Cu2PtO2 (C2/c)

This crystal was derived from Cu2PbO2 (C2/c) by replacing Pb by Pt.

Quantum ESPRESSO relaxed the cell in PBEsol, with GBRV 1.5 ultrasoft PBEsol pseudopotentials, cutoffs of 45 Ry for the orbitals and 360 Ry for the density, and Gaussian smearing of 0.1 eV.

Computing times, on virtual CPUs of a shared server
Method | k-points | One run
PBEsol (Quantum ESPRESSO) | 6×6×7 | 2.9 min on 8 CPUs
One run is the wall time to compute the 10-atom cell from scratch, at fixed geometry with those k-points, plus any analysis of its bands, orbitals and charges, which differs between methods.

An atom moved by 0.8 Å as the cell relaxed, so its bonds may not be those that it was built with. The cell's proportions changed by 61% as it relaxed.

data_Cu2PtO2
_symmetry_space_group_name_H-M 'C2/c'
_symmetry_Int_Tables_number 15
_cell_length_a 6.254
_cell_length_b 8.505
_cell_length_c 5.438
_cell_angle_alpha 90
_cell_angle_beta 122.81
_cell_angle_gamma 90
loop_
_atom_site_label
_atom_site_fract_x
_atom_site_fract_y
_atom_site_fract_z
O1 0.2121 0.335 0.1678
Cu1 0.25 0.75 0
Cu2 0 0.5 0
Pt1 0 0.0192 0.75

Method | Formation energy (eV/atom) | Volume per atom (Å³)
PBEsol | −0.147 | 12.15

It has no band gap in PBEsol. The machine-learned potential MACE-MPA-0 has no result, as it relaxes the crystal to another structure.